Orthorhombic ScMn2O5 from first principles

The starting structure is Materials Project mp-770412.

Method
VASP relaxed the atoms and the lattice in PBE+U, with PBE PAW potentials (O, Sc_sv, Mn_pv), a 520 eV cutoff, Gaussian smearing of 0.05 eV, U = 3.9 eV on Mn d and 6×6×2 k-points along the computed cell's own vectors. r2SCAN was run once at that geometry, with no U, from the same starting spins. The spins are collinear and spin–orbit coupling is left out, so no moment has an orbital part. An atom's moment is the part within a sphere round it, so the atoms' moments needn't add up to the cell's. In a test, such moments on V to Ni lay typically 0.2 to 0.4 μB from measured ordered moments. In a test, a search of spin orders like the one below ended with antiparallel spins for three in four known antiferromagnets, and with parallel ones for seven in eight ferromagnets.

Computing times, on virtual CPUs of a shared Intel Xeon server
Method | k-points | Work | Runs | Total CPU time
PBE+U (VASP) | 6×6×2 | 1 cell of 16 atoms, relaxed | 10 | 2.5 h
r2SCAN (VASP) | 6×6×2 | 1 cell of 16 atoms, fixed geometry | 1 | 36 min
A total includes any relaxation, mostly from another method's geometry, and further runs for band edges, spin states, other properties or references, whose cells and meshes can differ.

A machine-learned potential finds that the relaxed structure, once disturbed, distorts and gains about 8 meV per atom or more. In a metal, r2SCAN tends to overstate moments. The PBE+U formation energy is against the pure elements, each relaxed by the same method but with no U on Mn. It includes the fitted corrections of Wang et al. (2021) that the Materials Project uses: −0.687 eV for each O and −1.668 eV for each Mn. In a test on known compounds, such values lay typically 0.05 eV per atom from measured enthalpies, and over 0.18 in one case of ten. It doesn't show whether the crystal is stable against other compounds.

Structure
The crystal is orthorhombic (Cmcm). Its 16-atom cell in fractional coordinates:
a, b, c = 5.303, 5.303, 9.857 Å; α, β, γ = 90°, 90°, 136°
O 0.9519 0.0481 0.115
O 0.9519 0.0481 0.385
O 0.6891 0.3109 0.4462
O 0.6891 0.3109 0.0538
O 0.2185 0.7815 0.25
O 0.0481 0.9519 0.615
O 0.3109 0.6891 0.5538
O 0.7815 0.2185 0.75
O 0.0481 0.9519 0.885
O 0.3109 0.6891 0.9462
Sc 0.7964 0.2036 0.25
Sc 0.2036 0.7964 0.75
Mn 0.8631 0.1369 0.5566
Mn 0.8631 0.1369 0.9434
Mn 0.1369 0.8631 0.0566
Mn 0.1369 0.8631 0.4434

Spin moments in μB, in the same order of atoms:
PBE+U: −0.09 −0.09 −0.12 −0.12 −0.05 −0.09 −0.12 −0.05 −0.09 −0.12 0.03 0.03 3.65 3.65 3.65 3.65
r2SCAN: −0.01 −0.01 −0.04 −0.04 −0.01 −0.01 −0.04 −0.01 −0.01 −0.04 0.03 0.03 3.44 3.44 3.44 3.44

Results
Property | Method and value
Net spin moment of the 16-atom cell | PBE+U gives 14.00 μB, r2SCAN gives 14.00 μB
Formation energy | PBE+U gives −2.520 eV/atom
Volume | PBE+U gives 12.03 Å³ per atom

In PBE+U the state given has parallel spins, and no gap or one of under 0.1 eV. Its spins started with sizes of 5 μB on Mn. The crystal was first relaxed from a start with parallel spins, and two other patterns of signs were then tried at that geometry. The first state is the one given. The nearest other had antiparallel spins that cancel, and lay 16 meV per atom of Mn above it. An order that wasn't tried may lie lower. The relaxation kept the symmetry of the atoms and their starting spins. Any distortions of under 0.02 Å were then averaged out.